Relaxed structures: Hf3ZrC2N2

A uniaxial stress strained Hf3ZrC2N2 along [001]. Positive strain is tensile. Indices refer to the conventional cell of the ordered crystal (Pm). On the hexagonal axes of the simpler crystal in which Zr and Hf aren't told apart, [001] is of the type <10-10>. The atoms and the rest of the lattice relaxed, so that the only stress is the imposed one.

Hf3ZrC2N2 (Pm), -0.5% uniaxial strain along [001], relaxed in PBEsol (VASP):
{"group": "Pm", "cell": {"a": 5.567, "b": 3.234, "c": 5.597, "beta": 109.37}, "sites": [["C", "1a", 0.7508, 0, 0.2483], ["C", "1b", 0.2476, 0.5, 0.2468], ["Hf", "1a", 0.0011, 0, 0.0023], ["Hf", "1b", 0.5011, 0.5, 0.0028], ["Hf", "1b", 0.9986, 0.5, 0.4968], ["N", "1a", 0.2471, 0, 0.7518], ["N", "1b", 0.7547, 0.5, 0.7536], ["Zr", "1a", 0.499, 0, 0.4974]]}

Hf3ZrC2N2 (Pm), +0.5% uniaxial strain along [001], relaxed in PBEsol (VASP):
{"group": "Pm", "cell": {"a": 5.589, "b": 3.228, "c": 5.623, "beta": 109.53}, "sites": [["C", "1a", 0.2483, 0, 0.7508], ["C", "1b", 0.2469, 0.5, 0.2475], ["Hf", "1a", 0.0022, 0, 0.0007], ["Hf", "1b", 0.0027, 0.5, 0.5007], ["Hf", "1b", 0.4969, 0.5, 0.9989], ["N", "1a", 0.7518, 0, 0.247], ["N", "1b", 0.7536, 0.5, 0.7549], ["Zr", "1a", 0.4975, 0, 0.4994]]}

Hf3ZrC2N2 (Pm), +1% uniaxial strain along [001], relaxed in PBEsol (VASP):
{"group": "Pm", "cell": {"a": 5.585, "b": 3.225, "c": 5.651, "beta": 109.61}, "sites": [["C", "1a", 0.2483, 0, 0.7508], ["C", "1b", 0.2469, 0.5, 0.2475], ["Hf", "1a", 0.0022, 0, 0.0005], ["Hf", "1b", 0.0027, 0.5, 0.5005], ["Hf", "1b", 0.4969, 0.5, 0.9991], ["N", "1a", 0.7518, 0, 0.247], ["N", "1b", 0.7536, 0.5, 0.7549], ["Zr", "1a", 0.4976, 0, 0.4996]]}

Hf3ZrC2N2 (Pm), +1% uniaxial strain along [001], other dimensions held, relaxed in PBEsol (VASP):
{"group": "Pm", "cell": {"a": 5.599, "b": 3.231, "c": 5.651, "beta": 109.63}, "sites": [["C", "1a", 0.2483, 0, 0.7508], ["C", "1b", 0.2469, 0.5, 0.2475], ["Hf", "1a", 0.0023, 0, 0.0006], ["Hf", "1b", 0.0028, 0.5, 0.5005], ["Hf", "1b", 0.4968, 0.5, 0.9991], ["N", "1a", 0.7518, 0, 0.247], ["N", "1b", 0.7536, 0.5, 0.7549], ["Zr", "1a", 0.4975, 0, 0.4996]]}
